Relaxed structures: InGa3Al2N6

One point defect at a time was put into InGa3Al2N6: N vacancy (next to 1 Al, 1 Ga and 2 In); Al vacancy (site 1 of 2). The perfect cell has 36 atoms. Its lattice was held, and the atoms relaxed.

InGa3Al2N6 (Cm), relaxed in PBE (VASP):
{"group": "Cm", "cell": {"a": 11.966, "b": 3.24, "c": 7.713, "beta": 104.95}, "sites": [["Al", "2a", 0.1091, 0.5, 0.7173], ["Al", "2a", 0.2199, 0, 0.4528], ["Ga", "2a", 0.0543, 0.5, 0.1109], ["Ga", "2a", 0.3914, 0.5, 0.7687], ["Ga", "2a", 0.4467, 0.5, 0.3965], ["In", "2a", 0.2772, 0, 0.0578], ["N", "2a", 0.0219, 0, 0.6523], ["N", "2a", 0.0731, 0, 0.2683], ["N", "2a", 0.1652, 0.5, 0.9674], ["N", "2a", 0.2325, 0.5, 0.5947], ["N", "2a", 0.3486, 0, 0.3445], ["N", "2a", 0.41, 0, 0.9187]]}

A neutral N vacancy (next to 1 Al, 1 Ga and 2 In) in InGa3Al2N6 (Cm), 36-atom cell, relaxed in PBE (VASP):
35
Lattice="-5.9829 -4.8594 -0.0139 5.9829 -4.8594 0.0139 -2.0077 0 7.4475" pbc="T T T"
In 3.079 -6.276 0.37
In -2.77 -4.859 0.426
In 3.079 -3.443 0.37
Ga 0.408 -8.104 0.833
Ga 0.408 -1.615 0.833
Ga 0.449 -4.859 0.928
N 0.326 -6.508 2.038
N -5.633 -4.859 1.992
N 0.326 -3.21 2.038
N -2.508 -8.108 2.527
N -2.508 -1.61 2.527
N -2.499 -4.859 2.569
Ga -1.461 -6.501 2.934
Ga -1.461 -3.218 2.934
Ga 4.551 -4.859 2.958
Al 1.748 -6.499 3.368
Al -4.252 -4.859 3.372
Al 1.748 -3.22 3.368
N -4.374 -6.475 4.435
N 1.619 -4.859 4.403
N -4.374 -3.243 4.435
N -1.039 -6.476 4.876
N -7.01 -4.859 4.851
N -1.039 -3.243 4.876
Al -0.111 -4.859 5.172
Al -0.113 -8.097 5.353
Al -0.113 -1.622 5.353
Ga 3.162 -4.859 5.748
Ga -2.842 -6.485 5.76
Ga -2.842 -3.234 5.76
N -2.947 -8.107 6.853
N -2.843 -4.859 6.88
N -2.947 -1.611 6.853
N 0.049 -8.047 7.225
N 0.049 -1.672 7.225

A neutral Al vacancy (site 1 of 2) in InGa3Al2N6 (Cm), 36-atom cell, spin-polarized, relaxed in PBE (VASP):
35
Lattice="-5.9829 -4.8594 -0.0139 5.9829 -4.8594 0.0139 -2.0077 0 7.4475" pbc="T T T"
In 3.188 -6.482 0.387
In -2.786 -4.859 0.448
In 3.188 -3.237 0.387
Ga 0.417 -8.103 0.841
Ga 0.417 -1.615 0.841
Ga 0.393 -4.859 0.854
N 0.324 -6.487 2.015
N -5.646 -4.859 2
N 0.324 -3.231 2.015
N -2.502 -8.089 2.525
N -2.502 -1.63 2.525
N -2.503 -4.859 2.576
Ga -1.427 -6.464 2.946
Ga -1.427 -3.255 2.946
Ga 4.533 -4.859 2.965
Al 1.727 -6.511 3.364
Al -4.263 -4.859 3.376
Al 1.727 -3.207 3.364
N 1.866 -4.859 4.298
N -4.39 -6.474 4.432
N -4.39 -3.245 4.432
N -1.178 -6.705 4.81
N -7.006 -4.859 4.837
N -1.178 -3.014 4.81
Al -0.104 -8.131 5.362
Al -0.104 -1.588 5.362
Ga -2.843 -6.476 5.741
Ga -2.843 -3.243 5.741
Ga 3.188 -4.859 5.754
N -2.931 -4.859 6.848
N -2.922 -8.105 6.856
N -2.922 -1.613 6.856
N -5.957 -3.258 7.207
N 0.026 -1.602 7.221
N 0.007 -4.859 7.348
